Relaxed structures: In3GaSe2S2

Sheets with different numbers of (001) layers were taken from layered In3GaSe2S2, stacked as in the bulk. Indices refer to the conventional cell of the ordered crystal (Pm). Each sheet stands free in vacuum, and its atoms and in-plane lattice relaxed.

In3GaSe2S2 (Pm), relaxed in r2SCAN+D3(BJ) (VASP):
{"group": "Pm", "cell": {"a": 6.72, "b": 3.858, "c": 8.514, "beta": 104.8}, "sites": [["Ga", "1b", 0.499, 0.5, 0.9953], ["In", "1a", 0.0031, 0, 0.0054], ["In", "1a", 0.1163, 0, 0.3418], ["In", "1b", 0.5992, 0.5, 0.3154], ["S", "1a", 0.6153, 0, 0.8792], ["S", "1b", 0.3315, 0.5, 0.4769], ["Se", "1a", 0.8173, 0, 0.486], ["Se", "1b", 0.1337, 0.5, 0.8461]]}

In3GaSe2S2 (Pm), relaxed in rev-vdW-DF2 (Quantum ESPRESSO):
{"group": "Pm", "cell": {"a": 6.768, "b": 3.886, "c": 8.478, "beta": 104.98}, "sites": [["Ga", "1b", 0.4986, 0.5, 0.9936], ["In", "1a", 0.0025, 0, 0.0041], ["In", "1a", 0.1166, 0, 0.3439], ["In", "1b", 0.6, 0.5, 0.3171], ["S", "1a", 0.6142, 0, 0.8739], ["S", "1b", 0.3332, 0.5, 0.4813], ["Se", "1a", 0.8186, 0, 0.4911], ["Se", "1b", 0.1316, 0.5, 0.8412]]}

A sheet of In3GaSe2S2 (Pm), 1 layer, relaxed in r2SCAN+D3(BJ) (VASP):
8
Lattice="6.7048 0 0 0 3.8554 0 0 0 18.3329" pbc="T T F"
Se 1.234 1.928 6.506
S 4.388 0 6.811
In 0.023 0 7.834
Ga 3.35 1.928 7.769
In 3.329 1.928 10.409
In 0.035 0 10.601
S 1.173 1.928 11.726
Se 4.431 0 11.811

A sheet of In3GaSe2S2 (Pm), 1 layer, relaxed in rev-vdW-DF2 (Quantum ESPRESSO):
8
Lattice="6.7427 0 0 0 3.878 0 0 0 18.3329" pbc="T T F"
Se 1.24 1.939 6.48
S 4.416 0 6.783
In 0.023 0 7.826
Ga 3.371 1.939 7.766
In 3.35 1.939 10.419
In 0.031 0 10.605
S 1.179 1.939 11.746
Se 4.454 0 11.841

A sheet of In3GaSe2S2 (Pm), 2 layers, relaxed in r2SCAN+D3(BJ) (VASP):
16
Lattice="6.7101 0 0 0 3.8558 0 0 0 26.5215" pbc="T T F"
Se 1.24 1.928 6.479
S 4.405 0 6.783
Ga 3.361 1.928 7.734
In 0.033 0 7.813
In 3.337 1.928 10.368
In 0.048 0 10.584
S 1.193 1.928 11.701
Se 4.435 0 11.767
Se 5.763 1.928 14.743
S 2.203 0 15.017
Ga 1.177 1.928 15.988
In 4.536 0 16.051
In 1.154 1.928 18.628
In 4.555 0 18.817
S 5.7 1.928 19.935
Se 2.25 0 20.034

A sheet of In3GaSe2S2 (Pm), 2 layers, relaxed in rev-vdW-DF2 (Quantum ESPRESSO):
16
Lattice="6.7517 0 0 0 3.8806 0 0 0 26.5215" pbc="T T F"
Se 1.241 1.94 6.459
S 4.435 0 6.759
Ga 3.38 1.94 7.728
In 0.031 0 7.815
In 3.358 1.94 10.377
In 0.046 0 10.599
S 1.202 1.94 11.733
Se 4.459 0 11.801
Se 5.794 1.94 14.71
S 2.22 0 14.981
In 4.561 0 16.043
Ga 1.184 1.94 15.975
In 1.167 1.94 18.63
In 4.585 0 18.822
S 5.741 1.94 19.951
Se 2.265 0 20.058
